Relaxed structures: SrCuO2

In SrCuO2, one Cu atom in 8 was replaced by Zn or Ge. All runs used one cell of 32 atoms, in which the atoms and the lattice relaxed.

SrCuO2 (Cmcm), relaxed in PBEsol:
{"group": "Cmcm", "cell": {"a": 3.578, "b": 16.003, "c": 3.917}, "sites": [["Cu", "4c", 0, 0.4383, 0.75], ["O", "4c", 0, 0.3207, 0.75], ["O", "4c", 0, 0.4443, 0.25], ["Sr", "4c", 0, 0.1675, 0.75]]}

Zn substituting for Cu in SrCuO2 (Cmcm), 1 in 8, relaxed in PBEsol:
32
Lattice="0 0 7.8749 7.1307 -0.0008 -3.9375 1.7818 8.0304 -3.9375" pbc="T T T"
Sr 7.13 2.681 -4.922
O 7.133 5.147 -4.922
Cu 7.136 7.034 -4.922
Cu 5.348 0.984 -2.953
O 5.348 2.873 -2.954
Sr 5.357 5.321 -2.979
O 7.126 7.13 -2.953
O 3.568 7.166 -3.02
O 1.785 0.908 -0.984
O 5.359 0.884 -0.984
Sr 3.57 2.683 -0.984
Sr 7.125 2.687 -0.984
O 7.12 5.147 -0.984
O 3.57 5.157 -0.984
Zn 3.571 7.044 -0.984
Cu 7.115 7.033 -0.984
Cu 1.782 1.018 0.979
Cu 5.348 0.984 0.984
O 1.781 2.9 0.986
O 5.348 2.873 0.985
Sr 1.773 5.329 1.009
Sr 5.357 5.321 1.01
O 7.126 7.13 0.985
O 3.568 7.166 1.051
O 1.779 0.902 2.953
O 5.336 0.882 2.953
Sr 3.566 2.679 2.953
O 3.569 5.131 2.953
Cu 3.57 7.031 2.953
Cu 1.782 1.018 4.927
O 1.781 2.9 4.92
Sr 1.773 5.329 4.898

Ge substituting for Cu in SrCuO2 (Cmcm), 1 in 8, relaxed in PBEsol:
32
Lattice="0 0 8.0185 7.0908 -0.0856 -4.0092 1.6771 7.9501 -4.0092" pbc="T T T"
O 7.067 5.001 -5.012
Cu 7.063 6.898 -5.012
Sr 5.342 5.171 -3.126
O 7.057 6.992 -3.116
Cu 5.234 0.908 -3.015
O 5.2 2.783 -3.031
O 3.757 7.067 -2.839
O 5.27 0.826 -1.002
O 1.726 0.857 -1.002
Sr 3.484 2.629 -1.002
Sr 7.023 2.573 -1.002
O 6.922 5.009 -1.002
O 3.387 5.193 -1.002
Cu 6.749 6.867 -1.002
Ge 3.911 6.985 -1.002
O 3.757 7.067 0.834
Cu 5.234 0.908 1.01
Cu 1.753 0.982 0.98
O 5.2 2.783 1.026
O 1.667 2.876 0.992
Sr 1.731 5.322 1.041
Sr 5.342 5.171 1.122
O 7.057 6.992 1.111
O 1.666 0.825 3.007
O 5.136 0.774 3.007
Sr 7.039 2.518 3.007
Sr 3.459 2.635 3.007
O 3.457 5.087 3.007
Cu 3.448 6.953 3.007
Cu 1.753 0.982 5.034
O 1.667 2.876 5.022
Sr 1.731 5.322 4.973
